Tetragonal SnTa2CGe2 from first principles

This crystal was derived from SnSi2CGe2 (I-4m2; itself made from SiGe by substitution) by replacing Si by Ta.

PBEsol: plane-wave DFT (VASP), gave the structure
PET-OMat-S: machine-learned potential, relaxed for itself
LAK: meta-GGA DFT (VASP), relaxed for itself

Computing times, on virtual CPUs of a shared server
Method | k-points | One run
PBEsol (VASP) | 10×10×10 | 3.9 min on 1 CPU
LAK (VASP) | 10×10×10 | 4.4 min on 2 CPUs
PET-OMat-S | n/a | under 1 s on 1 CPU
One run is the wall time to compute the 6-atom cell from scratch, at fixed geometry with those k-points, plus any analysis of its bands, orbitals and charges, which differs between methods.

A machine-learned potential finds that this structure, once disturbed, distorts and gains at least 126 meV per atom. The density of states is a broadened average over interpolated bands, and can be 20% or more from the value at the Fermi level itself. In a related crystal, the density of states at E_F still moved on a denser k-mesh. The formation energy's elemental references include diamond-cubic C.

data_SnTa2CGe2
_symmetry_space_group_name_H-M 'I-4m2'
_symmetry_Int_Tables_number 119
_cell_length_a 3.835
_cell_length_b 3.835
_cell_length_c 17.377
_cell_angle_alpha 90
_cell_angle_beta 90
_cell_angle_gamma 90
loop_
_atom_site_label
_atom_site_fract_x
_atom_site_fract_y
_atom_site_fract_z
C1 0.5 0 0.25
Ta1 0 0 0.2911
Ge1 0 0.5 0.1049
Sn1 0 0 0

Property | Method and value
Formation energy (eV/atom) | PBEsol gives 0.306, PET-OMat-S gives 0.246, LAK gives 0.259
Volume per atom (Å³) | PBEsol gives 21.29, PET-OMat-S gives 21.89, LAK gives 22.45
Density of states at E_F (states/eV per atom) | PBEsol gives 0.60, LAK gives 0.54

It has no band gap in PBEsol.

At 0 K, PET-OMat-S finds it unstable against strain. In PBEsol it is unstable against its elements.